Relaxed structures: PdSe6Br2

In PdSe6Br2, every Se atom was replaced by S or Te. Each began in the structure of PdSe6Br2, and the atoms and the lattice relaxed within its symmetry.

PdSe6Br2 (P-1), relaxed in rev-vdW-DF2 (VASP) (doubtful):
{"group": "P-1", "cell": {"a": 4.326, "b": 7.597, "c": 7.999, "alpha": 66.8, "beta": 89.48, "gamma": 78.79}, "sites": [["Br", "2i", 0.4053, 0.8194, 0.8726], ["Pd", "1a", 0, 0, 0], ["Se", "2i", 0.075, 0.5199, 0.766], ["Se", "2i", 0.1567, 0.7229, 0.2915], ["Se", "2i", 0.1856, 0.203, 0.4924]]}

PdSe6Br2 (P-1), relaxed in vdW-DF2 (VASP):
{"group": "P-1", "cell": {"a": 4.689, "b": 7.868, "c": 8.277, "alpha": 67.55, "beta": 88.91, "gamma": 78.99}, "sites": [["Br", "2i", 0.3977, 0.8236, 0.8722], ["Pd", "1a", 0, 0, 0], ["Se", "2i", 0.0637, 0.5238, 0.7616], ["Se", "2i", 0.1531, 0.7258, 0.2858], ["Se", "2i", 0.1698, 0.2104, 0.4911]]}

PdSe6Br2 (P-1), relaxed in LDA (SIESTA) (doubtful: it relaxed to a cell whose proportions differ from the given one's by over 8%):
{"group": "P-1", "cell": {"a": 3.995, "b": 7.573, "c": 7.996, "alpha": 113.31, "beta": 93.09, "gamma": 102.63}, "sites": [["Br", "2i", 0.4197, 0.1819, 0.8736], ["Pd", "1a", 0, 0, 0], ["Se", "2i", 0.093, 0.4795, 0.7756], ["Se", "2i", 0.1808, 0.2902, 0.2991], ["Se", "2i", 0.1933, 0.8143, 0.5038]]}

PdS6Br2 (P-1), relaxed in LDA (SIESTA):
{"group": "P-1", "cell": {"a": 4.0, "b": 7.044, "c": 7.482, "alpha": 65.6, "beta": 88.68, "gamma": 81.97}, "sites": [["Br", "2i", 0.4272, 0.816, 0.8642], ["Pd", "1a", 0, 0, 0], ["S", "2i", 0.0772, 0.5195, 0.751], ["S", "2i", 0.1471, 0.7202, 0.2925], ["S", "2i", 0.1528, 0.2223, 0.4923]]}

PdTe6Br2 (P-1), relaxed in r2SCAN+rVV10 (VASP):
{"group": "P-1", "cell": {"a": 4.167, "b": 8.727, "c": 8.731, "alpha": 62.03, "beta": 79.0, "gamma": 78.91}, "sites": [["Br", "2i", 0.2292, 0.1392, 0.1392], ["Pd", "1a", 0, 0, 0], ["Te", "2i", 0.0003, 0.3014, 0.6986], ["Te", "2i", 0.3766, 0.8103, 0.4915], ["Te", "2i", 0.3768, 0.4914, 0.8106]]}

PdTe6Br2 (P-1), relaxed in LDA (SIESTA):
{"group": "P-1", "cell": {"a": 4.17, "b": 8.348, "c": 8.372, "alpha": 64.71, "beta": 76.95, "gamma": 76.94}, "sites": [["Br", "2i", 0.2828, 0.1347, 0.1334], ["Pd", "1a", 0, 0, 0], ["Te", "2i", 0.0017, 0.6971, 0.3022], ["Te", "2i", 0.3512, 0.8247, 0.5], ["Te", "2i", 0.3513, 0.5024, 0.8233]]}
